Crystal record: Ru3Mo5 (C2/m)

Ru3Mo5 was derived from W3Mo5 (C2/m; itself made from Mo by substitution) by replacing W by Ru.

Structure relaxed by PBEsol in the program Quantum ESPRESSO. Relaxed separately: the machine-learned potential PET-MAD-S 1.6.

Computing times, on virtual CPUs of a shared server
Method | k-points | One run
PBEsol (Quantum ESPRESSO) | 5×5×13 | 2.6 min on 8 CPUs
r2SCAN (VASP) | 5×5×13 | not given
PET-MAD-S 1.6 | n/a | under 1 s on 1 CPU
One run is the wall time to compute the 8-atom cell from scratch, at fixed geometry with those k-points, plus any analysis of its bands, orbitals and charges, which differs between methods.

A machine-learned potential finds that this structure, once disturbed, distorts and gains at least 14 meV per atom. The density of states is a broadened average over interpolated bands, and can be 20% or more from the value at the Fermi level itself.

data_Ru3Mo5
_symmetry_space_group_name_H-M 'C2/m'
_symmetry_Int_Tables_number 12
_cell_length_a 10.023
_cell_length_b 8.781
_cell_length_c 2.7
_cell_angle_alpha 90
_cell_angle_beta 99.31
_cell_angle_gamma 90
loop_
_atom_site_label
_atom_site_fract_x
_atom_site_fract_y
_atom_site_fract_z
Mo1 0.3747 0.2462 0.2566
Mo2 0 0.5 0
Ru1 0 0 0
Ru2 0.2433 0 0.6257

Property | Method and value
Formation energy (eV/atom) | PBEsol gives 0.164, PET-MAD-S 1.6 gives 0.122
Volume per atom (Å³) | PBEsol gives 14.66, PET-MAD-S 1.6 gives 14.87
Density of states at E_F (states/eV per atom) | PBEsol gives 1.01

It has no band gap in PBEsol, and the states at the Fermi level are mainly Mo d and Ru d.

At 0 K, PET-MAD-S 1.6 finds it unstable, with imaginary vibration at the zone centre (down to 66i cm⁻¹). In PBEsol it is unstable against its elements.